Relaxed structures: Ga4P3Sb

In Ga4P3Sb, every Sb atom was replaced by As or Bi. Each began in the structure of Ga4P3Sb, and the atoms and the lattice relaxed within its symmetry.

Ga4P3Sb (P-43m), relaxed in r2SCAN (VASP):
{"group": "P-43m", "cell": {"a": 5.622}, "sites": [["Ga", "4e", 0.2377, 0.2377, 0.7623], ["P", "3d", 0, 0, 0.5], ["Sb", "1b", 0.5, 0.5, 0.5]]}

Ga4P3Sb (P-43m), relaxed in PBEsol+D3 (GPAW):
{"group": "P-43m", "cell": {"a": 5.611}, "sites": [["Ga", "4e", 0.2381, 0.2381, 0.7619], ["P", "3d", 0, 0, 0.5], ["Sb", "1b", 0.5, 0.5, 0.5]]}

Ga4P3Sb (P-43m), relaxed in SOGGA11 (VASP):
{"group": "P-43m", "cell": {"a": 5.63}, "sites": [["Ga", "4e", 0.2363, 0.2363, 0.7637], ["P", "3d", 0, 0, 0.5], ["Sb", "1b", 0.5, 0.5, 0.5]]}

Ga4P3As (P-43m), relaxed in PBEsol+D3 (GPAW):
{"group": "P-43m", "cell": {"a": 5.505}, "sites": [["As", "1b", 0.5, 0.5, 0.5], ["Ga", "4e", 0.2459, 0.2459, 0.7541], ["P", "3d", 0, 0, 0.5]]}

Ga4P3As (P-43m), relaxed in SOGGA11 (VASP):
{"group": "P-43m", "cell": {"a": 5.513}, "sites": [["As", "1b", 0.5, 0.5, 0.5], ["Ga", "4e", 0.2457, 0.2457, 0.7543], ["P", "3d", 0, 0, 0.5]]}

Ga4P3Bi (P-43m), relaxed in SOGGA11 (VASP):
{"group": "P-43m", "cell": {"a": 5.672}, "sites": [["Bi", "1b", 0.5, 0.5, 0.5], ["Ga", "4e", 0.2335, 0.2335, 0.7665], ["P", "3d", 0, 0, 0.5]]}

Ga4P3As (P-43m), held on the lattice of Ga4P3Sb, relaxed in r2SCAN (VASP):
{"group": "P-43m", "cell": {"a": 5.622}, "sites": [["As", "1b", 0.5, 0.5, 0.5], ["Ga", "4e", 0.2458, 0.2458, 0.7542], ["P", "3d", 0, 0, 0.5]]}

Ga4P3As (P-43m), held on the lattice of Ga4P3Sb, relaxed in PBEsol (VASP):
{"group": "P-43m", "cell": {"a": 5.606}, "sites": [["As", "1b", 0.5, 0.5, 0.5], ["Ga", "4e", 0.2457, 0.2457, 0.7543], ["P", "3d", 0, 0, 0.5]]}

Ga4P3As (P-43m), held on the lattice of Ga4P3Sb, relaxed in PBEsol+D3 (GPAW):
{"group": "P-43m", "cell": {"a": 5.611}, "sites": [["As", "1b", 0.5, 0.5, 0.5], ["Ga", "4e", 0.246, 0.246, 0.754], ["P", "3d", 0, 0, 0.5]]}

Ga4P3As (P-43m), held on the lattice of Ga4P3Sb, relaxed in SOGGA11 (VASP):
{"group": "P-43m", "cell": {"a": 5.63}, "sites": [["As", "1b", 0.5, 0.5, 0.5], ["Ga", "4e", 0.2456, 0.2456, 0.7544], ["P", "3d", 0, 0, 0.5]]}
